Computed properties of Ga4AlP4As (Cm)

The starting structure is that of GaP (F-43m), with 1/5 of the P replaced by As and 1/5 of the Ga replaced by Al in one ordered arrangement.

We optimised the atoms and lattice with plane-wave r2SCAN in VASP, keeping the symmetry. We then ran the hybrid B3LYP (VASP) on the result.

Computing times, on virtual CPUs of a shared Intel Xeon server
Method | k-points | One run
r2SCAN (VASP) | 7×7×7 | not given
MS2 (GPAW) | 7×7×7 | 11 min on 8 CPUs
B3LYP (VASP) | 4×4×4 | not given
One run is the wall time to compute the 10-atom cell from scratch, at fixed geometry with those k-points, plus any analysis of its bands, orbitals and charges, which differs between methods.

The B3LYP k-mesh misses a band edge, which was reached by a step of 0.10 eV along the r2SCAN bands. The formation energy's elemental references include orthorhombic P.

The crystal is monoclinic (Cm). Its primitive cell in JSON:
{"lattice_angstrom": [[0.0, -3.887, 0.0], [-6.4443, 1.9435, 0.0001], [-1.7575, 1.9435, -8.2842]], "species": ["Al", "P", "P", "P", "P", "Ga", "Ga", "Ga", "Ga", "As"], "fractional": [[0.7943, 0.3898, 0.1987], [0.8017, 0.1515, 0.4519], [0.6016, 0.5492, 0.6539], [0.3989, 0.9515, 0.8462], [0.1986, 0.3486, 0.0485], [0.9987, 0.005, 0.9923], [0.605, 0.8016, 0.4084], [0.4011, 0.2029, 0.5994], [0.2009, 0.6008, 0.8011], [0.9993, 0.749, 0.2497]]}

Property | r2SCAN | B3LYP
Band gap (eV) | 1.80 | 2.78
Formation energy (eV/atom) | −0.546 | n/a
Volume per atom (Å³) | 20.75 | n/a
Harmonic-mean hole mass (m_e) | 0.24 | n/a

In r2SCAN the gap is indirect; the valence edge is mainly P p and As p. The tight-binding model GFN1-xTB disagrees on the volume per atom, giving 22.43 Å³.

At 0 K, the machine-learned potential PET-OMat-S+D3(BJ) finds no imaginary vibration in a supercell of 40 atoms.